Hexagonal BaZn2Sn3 from first principles

BaZn2Sn3 was modelled from BaGa2Sn3 (P6/mmm) by replacing Ga by Zn.

Our DFT code relaxed the cell in r2SCAN, with our DFT code's soft PAW datasets, plane waves to 500 eV, Gaussian smearing of 0.1 eV. A copy was also relaxed with PBEsol (our DFT code).

Computing times, on virtual CPUs of a shared AMD EPYC server
Method | k-points | One run
r2SCAN (our DFT code) | 7×7×8 | 48 s on 1 CPU
PBEsol (our DFT code) | 7×7×8 | 27 s on 1 CPU
TM (VASP) | 7×7×8 | not given
r2SCAN+SOC (our DFT code) | 7×7×8 | 55 s on 2 CPUs
HSE06 (our DFT code) | 6×6×7 | 47 s on 6 CPUs
HISS+SOC (our DFT code) | 6×6×7 | 2.1 min on 16 CPUs
One run is the wall time to compute the 6-atom cell from scratch, at fixed geometry with those k-points, plus any analysis of its bands, orbitals and charges, which differs between methods.

The plasma energy is the unscreened one, from the bands' slopes on the Fermi surface, which was sampled on a fine grid of its own, and not on the k-mesh. It is not the plasmon's energy, which is shifted by transitions between bands. Among metals that have been measured, Drude fits to optical data mostly come within 10% of such values for simple and noble metals. They are up to about 40% lower for transition metals and their compounds, and lower still for strongly correlated ones. The mean over directions is a root mean square. The product ρλ of resistivity and mean free path follows from the Fermi surface alone, which was sampled on a fine grid of its own, and not on the k-mesh. It assumes one mean free path λ for all electrons, and gives neither ρ nor λ by itself. The smaller it is, the less resistivity a thin film's or wire's surfaces add. As a guide to real films it is rough: among metals that have been measured, fits to resistivity against thickness match it for some, and are larger for most, at times tenfold. The mean over directions is a harmonic one.

The crystal is hexagonal (P6/mmm). Its primitive cell in POSCAR format:
BaZn2Sn3
1.0
6.5253 0 0
-3.2626 5.6511 0
0 0 4.3423
Zn Sn Ba
2 3 1
Direct
0.3333 0.6667 0
0.6667 0.3333 0
0.5 0 0.5
0.5 0.5 0.5
0 0.5 0.5
0 0 0

Property | Method and value
Formation energy (eV/atom) | r2SCAN gives −0.221, PBEsol gives −0.263
Volume per atom (Å³) | r2SCAN gives 26.69, PBEsol gives 25.91
Drude plasma energy (mean over directions), in eV | r2SCAN gives 6.72, PBEsol gives 6.90
Resistivity times mean free path, ρλ (mean over directions), in 10⁻¹⁶ Ω m² | r2SCAN gives 12.1, PBEsol gives 11.1

It has no band gap in r2SCAN. It has none in HSE06 or HISS+SOC either.

At 0 K, PBEsol finds an imaginary vibration in a supercell of 72 atoms, which may only come from too few k-points.